Relaxed structures: CuZnSn

Films of CuZnSn with (110) faces were cut to different thicknesses. Each has the bulk's composition, and bare surfaces. Indices refer to the conventional cell of the ordered crystal (Fmmm). The in-plane lattice was held at the bulk's, and all atoms relaxed.

The (110) surface of CuZnSn (Fmmm), 4.5 Å film, relaxed in PBE (VASP):
12
Lattice="9.6462 0 0 0 5.2025 0 0 0 16.7802" pbc="T T F"
Sn 4.823 1.894 6.069
Cu 2.707 1.336 7.469
Cu 6.94 1.336 7.469
Sn 0 0.565 7.623
Zn 3.447 3.789 7.63
Zn 6.199 3.789 7.63
Sn 4.823 0.661 9.157
Zn 1.376 2.64 9.15
Zn 8.27 2.64 9.15
Cu 2.117 5.092 9.311
Cu 7.53 5.092 9.311
Sn 0 4.534 10.711

The (110) surface of CuZnSn (Fmmm), 6.8 Å film, relaxed in PBE (VASP):
18
Lattice="9.6462 0 0 0 5.2025 0 0 0 19.0445" pbc="T T F"
Sn 4.823 2.413 6.592
Cu 2.52 1.175 7.647
Cu 7.126 1.175 7.647
Zn 2.113 3.779 7.579
Zn 7.534 3.779 7.579
Sn 4.823 5.029 8.069
Sn 0 1.918 8.178
Zn 3.464 2.551 9.522
Zn 6.182 2.551 9.522
Cu 1.318 5.153 9.522
Cu 8.328 5.153 9.522
Sn 0 3.185 10.867
Sn 4.823 0.074 10.975
Cu 2.52 3.928 11.397
Cu 7.126 3.928 11.397
Zn 2.113 1.324 11.465
Zn 7.534 1.324 11.465
Sn 4.823 2.69 12.452

The (110) surface of CuZnSn (Fmmm), 9.1 Å film, relaxed in PBE (VASP):
24
Lattice="9.6462 0 0 0 5.2025 0 0 0 21.3087" pbc="T T F"
Sn 4.823 2.418 6.479
Cu 2.572 1.259 7.528
Cu 7.074 1.259 7.528
Zn 2.079 3.721 7.502
Zn 7.568 3.721 7.502
Sn 4.823 4.969 8.036
Sn 0 1.188 8.296
Cu 2.424 5.135 9.612
Cu 7.222 5.135 9.612
Zn 3.294 2.467 9.726
Zn 6.352 2.467 9.726
Sn 0 3.694 10.158
Sn 4.823 0.084 11.151
Zn 1.529 1.311 11.583
Zn 8.117 1.311 11.583
Cu 2.399 3.845 11.697
Cu 7.247 3.845 11.697
Sn 4.823 2.589 13.013
Sn 0 4.011 13.272
Zn 2.744 0.056 13.807
Zn 6.902 0.056 13.807
Cu 2.251 2.518 13.781
Cu 7.395 2.518 13.781
Sn 0 1.359 14.829
